Relaxed structures: HfTiO4

Films of HfTiO4 with (100) faces were cut to different thicknesses. Each has the bulk's composition, and bare surfaces. Indices refer to the conventional cell of the ordered crystal (P21). The in-plane lattice was held at the bulk's, and all atoms relaxed.

HfTiO4 (P21), relaxed in PBEsol (GPAW):
{"group": "P2_1", "cell": {"a": 4.95, "b": 5.045, "c": 5.114, "beta": 99.54}, "sites": [["Hf", "2a", 0.282, 0.0388, 0.9572], ["O", "2a", 0.0601, 0.1742, 0.5784], ["O", "2a", 0.0893, 0.3548, 0.0968], ["O", "2a", 0.44, 0.7332, 0.7197], ["O", "2a", 0.4481, 0.7545, 0.2411], ["Ti", "2a", 0.2742, 0.4445, 0.4619]]}

The (100) surface of HfTiO4 (P21), 4.9 Å film, relaxed in PBEsol (GPAW):
12
Lattice="5.0453 0 0 0 5.1144 0 0 0 17.2819" pbc="T T F"
O 3.953 1.974 6.576
O 3.415 4.458 6.651
Hf 4.693 0.44 7.649
Ti 2.975 2.987 7.652
O 1.367 1.799 8.171
O 1.255 4.293 8.205
O 3.778 1.644 9.077
O 3.889 4.138 9.111
Hf 2.17 0.383 9.633
Ti 0.453 2.95 9.63
O 0.893 1.479 10.631
O 1.431 3.963 10.706

The (100) surface of HfTiO4 (P21), 9.7 Å film, relaxed in PBEsol (GPAW):
24
Lattice="5.0453 0 0 0 5.1144 0 0 0 22.1482" pbc="T T F"
O 3.944 1.983 6.535
O 3.363 4.482 6.633
Hf 4.719 0.444 7.606
Ti 2.949 2.988 7.616
O 1.346 1.789 8.258
O 1.226 4.26 8.314
O 3.797 1.649 8.998
O 3.894 4.137 9.01
Hf 2.279 0.368 9.69
Ti 0.333 2.956 9.715
O 0.773 1.28 10.66
O 1.648 3.74 10.747
O 4.171 3.02 11.401
O 3.295 0.366 11.489
Ti 2.855 3.804 12.433
Hf 4.802 1.278 12.458
O 1.371 2.623 13.138
O 1.274 5.111 13.15
O 3.749 2.5 13.834
O 3.869 4.971 13.89
Hf 2.197 1.202 14.542
Ti 0.426 3.772 14.532
O 0.84 2.278 15.515
O 1.421 4.777 15.613

The (100) surface of HfTiO4 (P21), 14.6 Å film, relaxed in PBEsol (GPAW):
36
Lattice="5.0453 0 0 0 5.1144 0 0 0 27.0145" pbc="T T F"
O 3.943 1.98 6.522
O 3.354 4.479 6.624
Hf 4.718 0.44 7.593
Ti 2.943 2.982 7.602
O 1.347 1.78 8.242
O 1.216 4.25 8.316
O 3.798 1.646 8.984
O 3.884 4.135 8.996
Hf 2.284 0.363 9.679
Ti 0.317 2.956 9.713
O 0.771 1.272 10.643
O 1.64 3.739 10.755
O 4.171 3.022 11.373
O 3.272 0.383 11.486
Hf 4.842 1.273 12.442
Ti 2.831 3.803 12.411
O 1.353 2.623 13.214
O 1.246 5.08 13.243
O 3.769 2.502 13.772
O 3.875 4.959 13.8
Hf 2.32 1.195 14.573
Ti 0.308 3.78 14.603
O 0.749 2.085 15.529
O 1.648 4.56 15.642
O 4.163 3.844 16.26
O 3.294 1.196 16.372
Hf 4.807 2.105 17.336
Ti 2.839 4.627 17.302
O 1.276 0.822 18.03
O 1.362 3.448 18.018
O 3.739 3.333 18.698
O 3.869 0.688 18.772
Hf 2.196 2.028 19.421
Ti 0.42 4.601 19.412
O 0.831 3.103 20.391
O 1.42 0.488 20.492
